Relaxed structures: Pt3Ni5Ge3Si5

In Pt3Ni5Ge3Si5, one Ni atom in 10 (next to 3 Ge, 3 Ni, 1 Pt and 3 Si) was replaced by Co, Ru or Ag. All runs used one cell of 32 atoms, in which the atoms and the lattice relaxed.

Pt3Ni5Ge3Si5 (Cm), relaxed in PBEsol:
{"group": "Cm", "cell": {"a": 10.646, "b": 6.97, "c": 7.87, "beta": 132.25}, "sites": [["Ge", "2a", 0.2506, 0.5, 0.4236], ["Ge", "4b", 0.4292, 0.2647, 0.9089], ["Ni", "2a", 0.0261, 0.5, 0.8046], ["Ni", "2a", 0.0333, 0, 0.8087], ["Ni", "2a", 0.2085, 0.5, 0.6904], ["Ni", "4b", 0.2261, 0.2452, 0.1923], ["Pt", "2a", 0.2202, 0, 0.6955], ["Pt", "4b", 0.0271, 0.2468, 0.3082], ["Si", "2a", 0.2525, 0, 0.417], ["Si", "2a", 0.3106, 0.5, 0.0705], ["Si", "2a", 0.3205, 0, 0.087], ["Si", "4b", 0.0065, 0.2547, 0.5919]]}

Co substituting for Ni (next to 3 Ge, 3 Ni, 1 Pt and 3 Si) in Pt3Ni5Ge3Si5 (Cm), 1 in 10, relaxed in r2SCAN:
32
Lattice="0 -6.9604 0 -5.3147 0 -5.857 5.3463 0 -5.8864" pbc="T T T"
Pt 1.404 -5.242 -9.948
Pt 1.404 -1.719 -9.948
Si -0.442 0 -9.278
Ge -0.378 -3.48 -9.247
Si -2.227 -5.251 -8.288
Si 3.118 -5.209 -8.273
Si 3.118 -1.751 -8.273
Si -2.227 -1.709 -8.288
Ni 1.468 -3.48 -7.676
Pt 1.367 0 -7.658
Ni -1.357 -3.48 -7.002
Ni 4.008 -3.48 -7.036
Ni -1.32 0 -7.03
Co 3.984 0 -7.026
Ge 0.283 -5.122 -6.396
Ge 0.283 -1.838 -6.396
Si 2.397 -3.48 -5.468
Si -2.915 0 -5.455
Si -2.937 -3.48 -5.369
Si 2.419 0 -5.404
Ni 3.964 -5.251 -4.743
Ni -1.358 -5.18 -4.728
Ni -1.358 -1.781 -4.728
Ni 3.964 -1.709 -4.743
Pt 1.367 -5.21 -4.08
Pt 1.367 -1.75 -4.08
Si -0.462 -3.48 -3.395
Ge -0.416 0 -3.361
Pt 1.353 -3.48 -1.781
Ni 1.443 0 -1.809
Ge 0.256 -5.33 -0.523
Ge 0.256 -1.631 -0.523

Co substituting for Ni (next to 3 Ge, 3 Ni, 1 Pt and 3 Si) in Pt3Ni5Ge3Si5 (Cm), 1 in 10, relaxed in PBEsol:
32
Lattice="0 -6.9545 0 -5.298 0 -5.8098 5.335 0 -5.8439" pbc="T T T"
Pt 1.394 -5.237 -9.861
Pt 1.394 -1.718 -9.861
Ge -0.38 -3.477 -9.187
Si -0.439 0 -9.226
Si -2.216 -5.25 -8.205
Si 3.113 -5.201 -8.192
Si 3.113 -1.753 -8.192
Si -2.216 -1.705 -8.205
Ni 1.483 -3.477 -7.635
Pt 1.371 0 -7.609
Ni 4.022 -3.477 -6.969
Ni -1.294 0 -6.962
Co 3.978 0 -6.966
Ni -1.348 -3.477 -6.938
Ge 0.292 -5.113 -6.358
Ge 0.292 -1.842 -6.358
Si 2.398 -3.477 -5.418
Si -2.903 0 -5.404
Si 2.409 0 -5.355
Si -2.934 -3.477 -5.318
Ni -1.362 -5.178 -4.706
Ni 3.946 -5.244 -4.72
Ni -1.362 -1.776 -4.706
Ni 3.946 -1.711 -4.72
Pt 1.354 -5.206 -4.038
Pt 1.354 -1.749 -4.038
Si -0.462 -3.477 -3.387
Ge -0.421 0 -3.347
Pt 1.357 -3.477 -1.776
Ni 1.455 0 -1.813
Ge 0.262 -5.331 -0.53
Ge 0.262 -1.624 -0.53

Ru substituting for Ni (next to 3 Ge, 3 Ni, 1 Pt and 3 Si) in Pt3Ni5Ge3Si5 (Cm), 1 in 10, relaxed in r2SCAN:
32
Lattice="0 -6.9599 0 -5.3547 0 -5.9025 5.3704 0 -5.9173" pbc="T T T"
Pt 1.411 -5.234 -10.007
Pt 1.411 -1.726 -10.007
Ge -0.397 -3.48 -9.293
Si -0.461 0 -9.344
Si -2.259 -5.253 -8.359
Si 3.116 -5.171 -8.35
Si 3.116 -1.789 -8.35
Si -2.259 -1.707 -8.359
Ni 1.455 -3.48 -7.73
Pt 1.306 0 -7.716
Ni 4.021 -3.48 -7.075
Ni -1.368 0 -7.081
Ru 4.014 0 -7.055
Ni -1.369 -3.48 -7.046
Ge 0.272 -5.12 -6.441
Ge 0.272 -1.84 -6.441
Si 2.407 -3.48 -5.507
Si -2.925 0 -5.476
Si -2.953 -3.48 -5.42
Si 2.37 0 -5.411
Ni -1.37 -5.162 -4.781
Ni -1.37 -1.798 -4.781
Ni 3.985 -5.237 -4.734
Ni 3.985 -1.723 -4.734
Pt 1.361 -5.194 -4.109
Pt 1.361 -1.766 -4.109
Si -0.46 -3.48 -3.411
Ge -0.413 0 -3.446
Pt 1.373 -3.48 -1.798
Ni 1.452 0 -1.81
Ge 0.309 -5.289 -0.484
Ge 0.309 -1.671 -0.484

Ru substituting for Ni (next to 3 Ge, 3 Ni, 1 Pt and 3 Si) in Pt3Ni5Ge3Si5 (Cm), 1 in 10, relaxed in PBEsol:
32
Lattice="0 -6.9542 0 -5.336 0 -5.8538 5.3574 0 -5.8738" pbc="T T T"
Pt 1.4 -5.229 -9.918
Pt 1.4 -1.725 -9.918
Si -0.456 0 -9.291
Ge -0.398 -3.477 -9.231
Si -2.247 -5.253 -8.274
Si 3.11 -5.162 -8.27
Si 3.11 -1.792 -8.27
Si -2.247 -1.701 -8.274
Ni 1.467 -3.477 -7.685
Pt 1.316 0 -7.666
Ni -1.357 -3.477 -6.981
Ni 4.035 -3.477 -7.004
Ni -1.34 0 -7.009
Ru 4.009 0 -6.995
Ge 0.282 -5.113 -6.401
Ge 0.282 -1.842 -6.401
Si 2.406 -3.477 -5.455
Si -2.946 -3.477 -5.367
Si -2.915 0 -5.424
Si 2.36 0 -5.359
Ni -1.374 -5.161 -4.758
Ni -1.374 -1.794 -4.758
Ni 3.964 -5.229 -4.713
Ni 3.964 -1.726 -4.713
Pt 1.347 -5.19 -4.064
Pt 1.347 -1.765 -4.064
Si -0.46 -3.477 -3.4
Ge -0.419 0 -3.43
Pt 1.38 -3.477 -1.795
Ni 1.456 0 -1.812
Ge 0.313 -5.285 -0.491
Ge 0.313 -1.669 -0.491

Ag substituting for Ni (next to 3 Ge, 3 Ni, 1 Pt and 3 Si) in Pt3Ni5Ge3Si5 (Cm), 1 in 10, relaxed in r2SCAN:
32
Lattice="0 -7.0526 0 -5.3598 0 -5.9353 5.3541 0 -5.9306" pbc="T T T"
Pt 1.35 -5.314 -10.052
Pt 1.35 -1.739 -10.052
Si -0.477 0 -9.368
Ge -0.427 -3.526 -9.333
Si -2.265 -5.327 -8.377
Si 3.05 -5.15 -8.446
Si 3.05 -1.902 -8.446
Si -2.265 -1.725 -8.377
Ni 1.41 -3.526 -7.747
Pt 1.327 0 -7.732
Ni -1.376 -3.526 -7.095
Ni 4.01 -3.526 -7.125
Ni -1.382 0 -7.124
Ag 3.997 0 -7.033
Ge 0.246 -5.199 -6.47
Ge 0.246 -1.854 -6.47
Si 2.43 -3.526 -5.539
Si -2.954 0 -5.516
Si -2.924 -3.526 -5.419
Si 2.279 0 -5.327
Ni -1.388 -5.249 -4.779
Ni -1.388 -1.804 -4.779
Ni 3.984 -5.321 -4.736
Ni 3.984 -1.731 -4.736
Pt 1.374 -5.215 -4.117
Pt 1.374 -1.838 -4.117
Ge -0.349 0 -3.519
Si -0.456 -3.526 -3.447
Pt 1.393 -3.526 -1.818
Ni 1.429 0 -1.79
Ge 0.351 -5.291 -0.48
Ge 0.351 -1.762 -0.48

Ag substituting for Ni (next to 3 Ge, 3 Ni, 1 Pt and 3 Si) in Pt3Ni5Ge3Si5 (Cm), 1 in 10, relaxed in PBEsol:
32
Lattice="0 -7.042 0 -5.3423 0 -5.8785 5.3434 0 -5.88" pbc="T T T"
Pt 1.34 -5.306 -9.947
Pt 1.34 -1.736 -9.947
Ge -0.432 -3.521 -9.261
Si -0.474 0 -9.296
Si 3.053 -5.146 -8.353
Si 3.053 -1.896 -8.353
Si -2.253 -5.325 -8.278
Si -2.253 -1.717 -8.278
Ni 1.42 -3.521 -7.696
Pt 1.342 0 -7.673
Ni -1.365 -3.521 -7.013
Ni 4.025 -3.521 -7.047
Ni -1.352 0 -7.035
Ag 3.998 0 -6.961
Ge 0.26 -5.187 -6.421
Ge 0.26 -1.855 -6.421
Si 2.427 -3.521 -5.482
Si -2.945 0 -5.455
Si -2.924 -3.521 -5.356
Si 2.274 0 -5.275
Ni -1.393 -5.242 -4.753
Ni -1.393 -1.8 -4.753
Ni 3.964 -5.311 -4.714
Ni 3.964 -1.731 -4.714
Pt 1.362 -5.209 -4.067
Pt 1.362 -1.833 -4.067
Ge -0.362 0 -3.504
Si -0.455 -3.521 -3.433
Pt 1.402 -3.521 -1.812
Ni 1.434 0 -1.797
Ge 0.355 -5.286 -0.488
Ge 0.355 -1.756 -0.488
